Relaxed structures: Ta3CN2

Biaxial strain was applied to Ta3CN2 in the (001) plane. Positive strain is tensile. Indices refer to the conventional cell of the ordered crystal (Imm2). On the hexagonal axes of the simpler crystal in which N and C aren't told apart, (001) is of the type {11-20}. The atoms and the rest of the lattice relaxed, so that the only stress is the imposed one.

Ta3CN2 (Imm2), relaxed in revPBE (SIESTA):
{"group": "Imm2", "cell": {"a": 5.885, "b": 9.114, "c": 5.316}, "sites": [["C", "4d", 0, 0.1978, 0.696], ["N", "2a", 0, 0, 0.1125], ["N", "2b", 0, 0.5, 0.6035], ["N", "4d", 0, 0.3072, 0.1938], ["Ta", "2a", 0, 0, 0.4989], ["Ta", "2b", 0, 0.5, 0.9915], ["Ta", "8e", 0.25, 0.1672, 0.9981]]}

Ta3CN2 (Imm2), +1% biaxial strain in the (001) plane, relaxed in PBEsol (VASP):
{"group": "Imm2", "cell": {"a": 5.878, "b": 9.098, "c": 5.221}, "sites": [["C", "4d", 0, 0.3015, 0.3046], ["N", "2a", 0, 0, 0.3975], ["N", "2b", 0, 0.5, 0.8893], ["N", "4d", 0, 0.1935, 0.8061], ["Ta", "2a", 0, 0, 0.0068], ["Ta", "2b", 0, 0.5, 0.5002], ["Ta", "8e", 0.2499, 0.1665, 0.5016]]}

Ta3CN2 (Imm2), +2% biaxial strain in the (001) plane, relaxed in PBEsol (VASP):
{"group": "Imm2", "cell": {"a": 5.936, "b": 9.188, "c": 5.186}, "sites": [["C", "4d", 0, 0.3012, 0.3056], ["N", "2a", 0, 0, 0.3975], ["N", "2b", 0, 0.5, 0.8895], ["N", "4d", 0, 0.1934, 0.8067], ["Ta", "2a", 0, 0, 0.0051], ["Ta", "2b", 0, 0.5, 0.4986], ["Ta", "8e", 0.2497, 0.1662, 0.5016]]}

Ta3CN2 (Imm2), +3% biaxial strain in the (001) plane, relaxed in PBEsol (VASP):
{"group": "Imm2", "cell": {"a": 5.994, "b": 9.278, "c": 5.15}, "sites": [["C", "4d", 0, 0.3009, 0.3065], ["N", "2a", 0, 0, 0.3976], ["N", "2b", 0, 0.5, 0.8896], ["N", "4d", 0, 0.1932, 0.8072], ["Ta", "2a", 0, 0, 0.0036], ["Ta", "2b", 0, 0.5, 0.4968], ["Ta", "8e", 0.2495, 0.1659, 0.5016]]}

Ta3CN2 (Imm2), +3% biaxial strain in the (001) plane, relaxed in revPBE (SIESTA):
{"group": "Imm2", "cell": {"a": 6.062, "b": 9.387, "c": 5.212}, "sites": [["C", "4d", 0, 0.3015, 0.307], ["N", "2a", 0, 0, 0.3959], ["N", "2b", 0, 0.5, 0.8877], ["N", "4d", 0, 0.1923, 0.8078], ["Ta", "2a", 0, 0, 0.0036], ["Ta", "2b", 0, 0.5, 0.4964], ["Ta", "8e", 0.2495, 0.1664, 0.5021]]}

Ta3CN2 (Imm2), +3% biaxial strain in the (001) plane, other dimensions held, relaxed in PBEsol (VASP):
{"group": "Imm2", "cell": {"a": 5.994, "b": 9.278, "c": 5.258}, "sites": [["C", "4d", 0, 0.302, 0.306], ["N", "2a", 0, 0, 0.3954], ["N", "2b", 0, 0.5, 0.8877], ["N", "4d", 0, 0.1924, 0.8072], ["Ta", "2a", 0, 0, 0.0056], ["Ta", "2b", 0, 0.5, 0.4994], ["Ta", "8e", 0.2496, 0.1664, 0.5017]]}
